Trigonal InCuO from first principles

The starting structure is that of Cu2O (Pn-3m), with 1/2 of the Cu replaced by In in one ordered arrangement.

Method
VASP relaxed the cell in r2SCAN, with PBE PAW potentials (O, Cu, In_d), a 520 eV cutoff, Gaussian smearing of 0.1 eV. That geometry also served for the hybrid HSE06 (VASP). A copy was also relaxed with PBEsol (GPAW) and the machine-learned potential MACE-MPA-0.

Computing times, on virtual CPUs of a shared AMD EPYC server
Method | k-points | One run
r2SCAN (VASP) | 6×6×6 | not given
r2SCAN (GPAW) | 6×6×6 | 14 min on 8 CPUs
PBEsol (GPAW) | 6×6×6 | 5.4 min on 8 CPUs
HSE06 (VASP) | 6×6×6 | not given
MACE-MPA-0 | n/a | under 1 s on 1 CPU
One run is the wall time to compute the 12-atom cell from scratch, at fixed geometry with those k-points, plus any analysis of its bands, orbitals and charges, which differs between methods. HSE06 (VASP) takes its exact exchange from every second k-point along each axis.

A machine-learned potential finds that this structure, once disturbed, distorts and gains at least 107 meV per atom. HSE06 tends to make a metal's bands too wide and its moments too large, so a GGA is often nearer to measurement. The density of states is a broadened average over interpolated bands, and can be 20% or more from the value at the Fermi level itself. A review of the runs doubts the density of states, as the average over energy may be far from the value at the Fermi level itself, and can even change the other way.

Structure
The crystal is trigonal (R-3m). Its primitive cell in POSCAR format:
InCuO
1.0
3.0047 1.7347 6.4154
-3.0047 1.7347 6.4154
0 -3.4695 6.4154
O Cu In
4 4 4
Direct
0.8697 0.8697 0.8697
0.5926 0.5926 0.5926
0.4074 0.4074 0.4074
0.1303 0.1303 0.1303
0.5 0 0
0 0.5 0
0 0 0.5
0.5 0.5 0.5
0 0 0
0 0.5 0.5
0.5 0 0.5
0.5 0.5 0

Properties
Property | Method and value
Formation energy (eV/atom) | r2SCAN gives −0.482, PBEsol gives −0.357, MACE-MPA-0 gives −0.477
Volume per atom (Å³) | r2SCAN gives 16.72, PBEsol gives 16.47, MACE-MPA-0 gives 18.43
Bulk modulus (GPa) | MACE-MPA-0 gives 55
Density of states within 0.4 eV of E_F (states/eV per atom) | r2SCAN gives 0.20, HSE06 gives 0.08, PBEsol gives 0.23

It has no band gap in r2SCAN. It has none in HSE06 either.

Stability
At 0 K, MACE-MPA-0 finds it unstable, with imaginary vibration at the zone centre (down to 67i cm⁻¹).